Orthorhombic CsFeAlF6 from first principles

The starting structure is that of CsCuAlF6 (Imma), with Cu replaced by Fe.

Method
VASP relaxed the atoms and the lattice in PBE+U, with PBE PAW potentials (F, Al, Fe_pv, Cs_sv), a 520 eV cutoff, Gaussian smearing of 0.05 eV, U = 5.3 eV on Fe d and 4×4×4 k-points along the computed cell's own vectors. r2SCAN was run once at that geometry, with no U, from the same starting spins. The spins are collinear and spin–orbit coupling is left out, so no moment has an orbital part. An atom's moment is the part within a sphere round it, so the atoms' moments needn't add up to the cell's. In a test, such moments on V to Ni lay typically 0.2 to 0.4 μB from measured ordered moments. In a test, a search of spin orders like the one below ended with antiparallel spins for three in four known antiferromagnets, and with parallel ones for seven in eight ferromagnets.

Computing times, on virtual CPUs of a shared Intel Xeon server
Method | k-points | Work | Runs | Total CPU time
PBE+U (VASP) | 4×4×4 | 1 cell of 18 atoms, relaxed | 5 | 2.6 h
r2SCAN (VASP) | 4×4×4 | 1 cell of 18 atoms, fixed geometry | 1 | 60 min
A total includes any relaxation, mostly from another method's geometry, and further runs for band edges, spin states, other properties or references, whose cells and meshes can differ.

The PBE+U formation energy is against the pure elements, each relaxed by the same method but with no U on Fe. It includes the fitted corrections of Wang et al. (2021) that the Materials Project uses: −0.462 eV for each F and −2.256 eV for each Fe. In a test on known compounds, such values lay typically 0.05 eV per atom from measured enthalpies, and over 0.18 in one case of ten. It doesn't show whether the crystal is stable against other compounds.

Structure
The crystal is orthorhombic (Imma). Its 18-atom cell in extended XYZ format, in Å:
18
Lattice="-3.6939 3.6261 5.2029 3.6939 -3.6261 5.2029 3.6939 3.6261 -5.2029" pbc="T T T"
F 0 5.439 0.402
F 3.694 1.813 1.746
F 2.405 3.385 3.943
F 1.289 3.868 -1.259
F -2.405 3.385 3.943
F 2.405 0.242 3.943
F 3.694 -1.813 4.801
F 0 1.813 3.456
F 1.289 0.242 1.259
F 2.405 -0.242 6.462
F 6.098 0.242 1.259
F 1.289 3.385 1.259
Al 0 3.626 0
Al 0 0 0
Fe -1.847 1.813 2.601
Fe 1.847 1.813 2.601
Cs 0 1.813 6.596
Cs 3.694 1.813 -1.393

Spin moments in μB, in the same order of atoms:
PBE+U: 0.00 0.00 −0.02 0.02 0.02 −0.02 0.00 0.00 −0.02 0.02 0.02 −0.02 0.00 0.00 3.79 −3.79 0.00 0.00
r2SCAN: 0.00 0.00 −0.02 0.02 0.02 −0.02 0.00 0.00 −0.02 0.02 0.02 −0.02 0.00 0.00 3.70 −3.70 0.00 0.00

Results
Net spin moment of the 18-atom cell: PBE+U gives 0.00 μB, r2SCAN gives 0.00 μB
Formation energy: PBE+U gives −3.344 eV/atom
Volume: PBE+U gives 15.49 Å³ per atom

In PBE+U the state given has antiparallel spins that cancel, and a gap at the computed k-points. Its spins started with sizes of 5 μB on Fe. The crystal was first relaxed from a start with parallel spins, and one other pattern of signs was then tried at that geometry. That lay 7 meV per atom of Fe below the first state, so it was relaxed in its turn and is the one given. The first had parallel spins, with a net moment of 8.00 μB for this cell. So small a difference leaves the true order open. The relaxation kept the symmetry of the atoms and their starting spins. Any distortions of under 0.02 Å were then averaged out.